Relaxed structures: Te

Films of Te with (10-11) faces were cut to different thicknesses. Each has the bulk's composition, and bare surfaces. The in-plane lattice was held at the bulk's, and all atoms relaxed.

The (10-11) surface of Te (P3121), 5.3 Å film, relaxed in PBE (VASP):
5
Lattice="4.5105 0 0 -2.2553 7.1246 0 0 0 19.0296" pbc="T T F"
Te 2.964 1.186 6.408
Te 2.964 0.711 8.989
Te -1.548 5.72 9.515
Te 0.709 3.603 10.041
Te 0.709 3.129 12.622

The (10-11) surface of Te (P3121), 8.4 Å film, relaxed in PBE (VASP):
8
Lattice="4.5105 0 0 -2.2553 7.1246 0 0 0 22.1967" pbc="T T F"
Te 2.929 1.126 6.44
Te 2.898 0.62 9.051
Te -1.268 5.548 9.408
Te 0.595 3.354 9.729
Te 0.595 2.968 12.467
Te 3.242 0.773 12.789
Te -1.612 5.701 13.145
Te -1.582 5.196 15.757

The (10-11) surface of Te (P3121), 11.6 Å film, relaxed in PBE (VASP):
11
Lattice="4.5105 0 0 -2.2553 7.1246 0 0 0 25.3638" pbc="T T F"
Te 2.891 0.944 6.373
Te 2.885 0.561 9.002
Te -1.243 5.455 9.408
Te 0.605 3.253 9.718
Te 0.628 2.827 12.526
Te 3.286 0.602 12.682
Te -1.628 5.502 12.838
Te 2.86 5.075 15.646
Te 1.013 2.874 15.956
Te 2.885 0.643 16.362
Te 2.891 0.26 18.991

The (10-11) surface of Te (P3121), 14.8 Å film, relaxed in PBE (VASP):
14
Lattice="4.5105 0 0 -2.2553 7.1246 0 0 0 28.5309" pbc="T T F"
Te 2.908 0.871 6.294
Te 2.87 0.465 8.917
Te -1.244 5.362 9.329
Te 0.594 3.165 9.645
Te 0.627 2.747 12.442
Te 3.293 0.501 12.64
Te -1.64 5.398 12.835
Te 2.871 4.937 15.696
Te 1.038 2.71 15.891
Te 2.883 0.464 16.089
Te 2.849 0.046 18.886
Te -1.244 4.973 19.202
Te 0.615 2.746 19.614
Te 0.653 2.34 22.237
